Crystal record: Ni2Te3O9 (P63/m)

The starting structure is that of Fe2Se3O9 (P63/m), with Fe replaced by Ni, and Se replaced by Te.

VASP relaxed the atoms and the lattice in PBE+U, with PBE PAW potentials (O, Ni_pv, Te), a 520 eV cutoff, Gaussian smearing of 0.05 eV, U = 6.2 eV on Ni d and 3×3×3 k-points along the computed cell's own vectors. r2SCAN was run once at that geometry, with no U, from the same starting spins. The spins are collinear and spin–orbit coupling is left out, so no moment has an orbital part. An atom's moment is the part within a sphere round it, so the atoms' moments needn't add up to the cell's. In a test, such moments on V to Ni lay typically 0.2 to 0.4 μB from measured ordered moments. In a test, a search of spin orders like the one below ended with antiparallel spins for three in four known antiferromagnets, and with parallel ones for seven in eight ferromagnets.

Computing times, on virtual CPUs of a shared server
Method | k-points | Work | Runs | Total CPU time
PBE+U (VASP) | 3×3×3 | 1 cell of 28 atoms, relaxed | 14 | 4.1 h
r2SCAN (VASP) | 3×3×3 | 1 cell of 28 atoms, fixed geometry | 1 | 42 min
A total includes any relaxation, mostly from another method's geometry, and further runs for band edges, spin states, other properties or references, whose cells and meshes can differ.

The PBE+U formation energy is against the pure elements, each relaxed by the same method but with no U on Ni. It includes the fitted corrections of Wang et al. (2021) that the Materials Project uses: −0.687 eV for each O and −2.541 eV for each Ni. In a test on known compounds, such values lay typically 0.05 eV per atom from measured enthalpies, and over 0.18 in one case of ten. It doesn't show whether the crystal is stable against other compounds.

The crystal is hexagonal (P63/m). Its 28-atom cell in JSON:
{"lattice_angstrom": [[8.2579, 0.0, 0.0], [-4.1289, 7.1515, 0.0], [0.0, 0.0, 7.6052]], "species": ["O", "O", "O", "O", "O", "O", "O", "O", "O", "O", "O", "O", "O", "O", "O", "O", "O", "O", "Ni", "Ni", "Ni", "Ni", "Te", "Te", "Te", "Te", "Te", "Te"], "fractional": [[0.2286, 0.4248, 0.0574], [0.8038, 0.2286, 0.5574], [0.5752, 0.8038, 0.0574], [0.7714, 0.5752, 0.5574], [0.1962, 0.7714, 0.0574], [0.4248, 0.1962, 0.5574], [0.7714, 0.5752, 0.9426], [0.1962, 0.7714, 0.4426], [0.4248, 0.1962, 0.9426], [0.2286, 0.4248, 0.4426], [0.8038, 0.2286, 0.9426], [0.5752, 0.8038, 0.4426], [0.8816, 0.4566, 0.25], [0.425, 0.8816, 0.75], [0.5434, 0.425, 0.25], [0.1184, 0.5434, 0.75], [0.575, 0.1184, 0.25], [0.4566, 0.575, 0.75], [0.3333, 0.6667, 0.9334], [0.6667, 0.3333, 0.4334], [0.6667, 0.3333, 0.0666], [0.3333, 0.6667, 0.5666], [0.2792, 0.3161, 0.25], [0.9631, 0.2792, 0.75], [0.6839, 0.9631, 0.25], [0.7208, 0.6839, 0.75], [0.0369, 0.7208, 0.25], [0.3161, 0.0369, 0.75]]}

Spin moments in μB, in the same order of atoms:
PBE+U: −0.10 0.10 −0.10 0.10 −0.10 0.10 0.10 −0.10 0.10 −0.10 0.10 −0.10 −0.07 0.07 −0.07 0.07 −0.07 0.07 1.62 −1.62 −1.62 1.62 −0.04 0.04 −0.04 0.04 −0.04 0.04
r2SCAN: −0.06 0.06 −0.06 0.06 −0.06 0.06 0.06 −0.06 0.06 −0.06 0.06 −0.06 −0.09 0.09 −0.09 0.09 −0.09 0.09 1.27 −1.27 −1.27 1.27 −0.02 0.02 −0.02 0.02 −0.02 0.02

Property | Method and value
Net spin moment of the 28-atom cell | PBE+U gives 0.00 μB, r2SCAN gives 0.00 μB
Formation energy | PBE+U gives −1.235 eV/atom
Volume | PBE+U gives 16.04 Å³ per atom

In PBE+U the state given has antiparallel spins that cancel, and a gap at the computed k-points. Its spins started with sizes of 3 μB on Ni. The crystal was first relaxed from a start with parallel spins, and two other patterns of signs were then tried at that geometry. The lower lay 6 meV per atom of Ni below the first state, so it was relaxed in its turn and is the one given. The first had parallel spins, with a net moment of 4.00 μB for this cell. So small a difference leaves the true order open. The relaxation kept the symmetry of the atoms and their starting spins. Any distortions of under 0.02 Å were then averaged out.